Relaxed structures: SnSiC2

In SnSiC2, every Sn atom was replaced by Hf or Pb. Each began in the structure of SnSiC2, and the atoms and the lattice relaxed within its symmetry.

SnSiC2 (Pmm2), unstable to distortion according to a learned potential, relaxed in r2SCAN+rVV10 (VASP):
{"group": "Pmm2", "cell": {"a": 2.616, "b": 3.09, "c": 7.497}, "sites": [["C", "1b", 0, 0.5, 0.3419], ["C", "1d", 0.5, 0.5, 0.4415], ["Si", "1c", 0.5, 0, 0.6107], ["Sn", "1a", 0, 0, 0.1059]]}

SnSiC2 (Pmm2), unstable to distortion according to a learned potential, relaxed in rev-vdW-DF2 (VASP):
{"group": "Pmm2", "cell": {"a": 2.631, "b": 3.076, "c": 7.406}, "sites": [["C", "1b", 0, 0.5, 0.3443], ["C", "1d", 0.5, 0.5, 0.4416], ["Si", "1c", 0.5, 0, 0.6187], ["Sn", "1a", 0, 0, 0.0954]]}

HfSiC2 (Pmm2), unstable to distortion according to a learned potential, relaxed in r2SCAN+rVV10 (VASP):
{"group": "Pmm2", "cell": {"a": 2.647, "b": 3.066, "c": 6.09}, "sites": [["C", "1b", 0, 0.5, 0.3274], ["C", "1d", 0.5, 0.5, 0.4511], ["Hf", "1a", 0, 0, 0.0542], ["Si", "1c", 0.5, 0, 0.6673]]}

PbSiC2 (Pmm2), unstable to distortion according to a learned potential, relaxed in r2SCAN+rVV10 (VASP):
{"group": "Pmm2", "cell": {"a": 2.671, "b": 3.138, "c": 7.481}, "sites": [["C", "1b", 0, 0.5, 0.3513], ["C", "1d", 0.5, 0.5, 0.4465], ["Pb", "1a", 0, 0, 0.0877], ["Si", "1c", 0.5, 0, 0.6145]]}

PbSiC2 (Pmm2), unstable to distortion according to a learned potential, relaxed in rev-vdW-DF2 (VASP):
{"group": "Pmm2", "cell": {"a": 2.683, "b": 3.153, "c": 7.407}, "sites": [["C", "1b", 0, 0.5, 0.3525], ["C", "1d", 0.5, 0.5, 0.4464], ["Pb", "1a", 0, 0, 0.0813], ["Si", "1c", 0.5, 0, 0.6197]]}

PbSiC2 (Pmm2), held on the lattice of SnSiC2, relaxed in r2SCAN+rVV10 (VASP):
{"group": "Pmm2", "cell": {"a": 2.616, "b": 3.09, "c": 7.497}, "sites": [["C", "1b", 0, 0.5, 0.3514], ["C", "1d", 0.5, 0.5, 0.4464], ["Pb", "1a", 0, 0, 0.0853], ["Si", "1c", 0.5, 0, 0.6169]]}

PbSiC2 (Pmm2), held on the lattice of SnSiC2, relaxed in rev-vdW-DF2 (VASP):
{"group": "Pmm2", "cell": {"a": 2.631, "b": 3.076, "c": 7.405}, "sites": [["C", "1b", 0, 0.5, 0.3526], ["C", "1d", 0.5, 0.5, 0.4465], ["Pb", "1a", 0, 0, 0.0778], ["Si", "1c", 0.5, 0, 0.6232]]}
